Relaxed structures: Sc2NbB6

In Sc2NbB6, every Nb atom was replaced by Ti, Mo or W. Each began in the structure of Sc2NbB6, and the atoms and the lattice relaxed within its symmetry.

Sc2NbB6 (P6/mmm), relaxed in r2SCAN+rVV10 (VASP):
{"group": "P6/mmm", "cell": {"a": 5.396, "c": 3.443}, "sites": [["B", "6k", 0, 0.3314, 0.5], ["Nb", "1a", 0, 0, 0], ["Sc", "2c", "1/3", "2/3", 0]]}

Sc2TiB6 (P6/mmm), relaxed in OFR2 (VASP):
{"group": "P6/mmm", "cell": {"a": 5.38, "c": 3.409}, "sites": [["B", "6k", 0, 0.3284, 0.5], ["Sc", "2c", "1/3", "2/3", 0], ["Ti", "1a", 0, 0, 0]]}

Sc2TiB6 (P6/mmm), relaxed in r2SCAN+rVV10 (VASP):
{"group": "P6/mmm", "cell": {"a": 5.376, "c": 3.42}, "sites": [["B", "6k", 0, 0.3283, 0.5], ["Sc", "2c", "1/3", "2/3", 0], ["Ti", "1a", 0, 0, 0]]}

Sc2MoB6 (P6/mmm), relaxed in OFR2 (VASP):
{"group": "P6/mmm", "cell": {"a": 5.347, "c": 3.39}, "sites": [["B", "6k", 0, 0.3295, 0.5], ["Mo", "1a", 0, 0, 0], ["Sc", "2c", "1/3", "2/3", 0]]}

Sc2MoB6 (P6/mmm), relaxed in r2SCAN+rVV10 (VASP):
{"group": "P6/mmm", "cell": {"a": 5.341, "c": 3.399}, "sites": [["B", "6k", 0, 0.3294, 0.5], ["Mo", "1a", 0, 0, 0], ["Sc", "2c", "1/3", "2/3", 0]]}

Sc2WB6 (P6/mmm), relaxed in OFR2 (VASP):
{"group": "P6/mmm", "cell": {"a": 5.347, "c": 3.371}, "sites": [["B", "6k", 0, 0.3296, 0.5], ["Sc", "2c", "1/3", "2/3", 0], ["W", "1a", 0, 0, 0]]}

Sc2WB6 (P6/mmm), relaxed in r2SCAN+rVV10 (VASP):
{"group": "P6/mmm", "cell": {"a": 5.34, "c": 3.376}, "sites": [["B", "6k", 0, 0.3293, 0.5], ["Sc", "2c", "1/3", "2/3", 0], ["W", "1a", 0, 0, 0]]}
